Tetragonal Mn2Co4Al3In3 from first principles

Mn2Co4Al3In3 was modelled from MnFe2Al3 (P4/mmm) by replacing 50% of the Al by In in an ordered pattern, then replacing Fe by Co.

The geometry is from r2SCAN (500 eV cutoff) under symmetry constraints. Values from the hybrid HSE06 and PBEsol follow a separate relaxation.

Computing times, on virtual CPUs of a shared AMD EPYC server
Method | k-points | One run
r2SCAN | 8×8×8 | 1.7 min on 2 CPUs
PBEsol | 8×8×8 | 98 s on 1 CPU
r2SCAN+rVV10 | 8×8×8 | 72 s on 2 CPUs
HSE06 | 8×8×8 | 2 min on 16 CPUs
HISS | 8×8×8 | 2.1 min on 16 CPUs
PBEsol+DMFT (w2dynamics) | 8×8×8 | not given
One run is the wall time to compute the 12-atom cell from scratch, at fixed geometry with those k-points, plus any analysis of its bands, orbitals and charges, which differs between methods. DMFT's k-points and times are for primitive cells, which can have fewer atoms, and one run covers its bands and all the iterations of its loop.

r2SCAN tends to overstate a metal's moments. The formation energy's elemental references include antiferromagnetic fcc Mn. HSE06 tends to make a metal's bands too wide and its moments too large, so a GGA is often nearer to measurement. The density of states is a broadened average over interpolated bands, and can be 20% or more from the value at the Fermi level itself. The spins were started parallel, and another order may lie lower.

data_Mn2Co4Al3In3
_symmetry_space_group_name_H-M 'I4/mmm'
_symmetry_Int_Tables_number 139
_cell_length_a 4.215
_cell_length_b 4.215
_cell_length_c 19.324
_cell_angle_alpha 90
_cell_angle_beta 90
_cell_angle_gamma 90
loop_
_atom_site_label
_atom_site_fract_x
_atom_site_fract_y
_atom_site_fract_z
In1 0 0 0.5
Al1 0 0 0
Al2 0 0 0.3488
In2 0 0 0.1569
Mn1 0 0.5 0.25
Co1 0 0.5 0.0783

Formation energy (eV/atom): r2SCAN gives −0.076, PBEsol gives −0.091
Spin moment per atom (μB): r2SCAN gives 0.82, HSE06 gives 1.11, PBEsol gives 0.42
Volume per atom (Å³): r2SCAN gives 14.31, PBEsol gives 13.51
Bulk modulus (GPa): PBEsol gives 142
Density of states within 0.4 eV of E_F (states/eV per atom): r2SCAN gives 0.61, HSE06 gives 0.34, PBEsol gives 0.61

It has no band gap in r2SCAN, and the states at the Fermi level are mainly Co d and Mn d. It has none in HSE06 or HISS either. Dynamical mean-field theory (PBEsol+DMFT in w2dynamics; U = 7.3 eV and J = 0.88 eV on Co d; U = 6 eV and J = 0.76 eV on Mn d) describes the paramagnet at 600 K. Such results depend on U and J. The paramagnet is a bad metal, in which d electrons of Mn scatter too strongly to form quasiparticles, so it has no mass enhancement. It has unscreened d moments of up to 3.2 μB.

At 0 K, r2SCAN finds no imaginary vibration at the zone centre.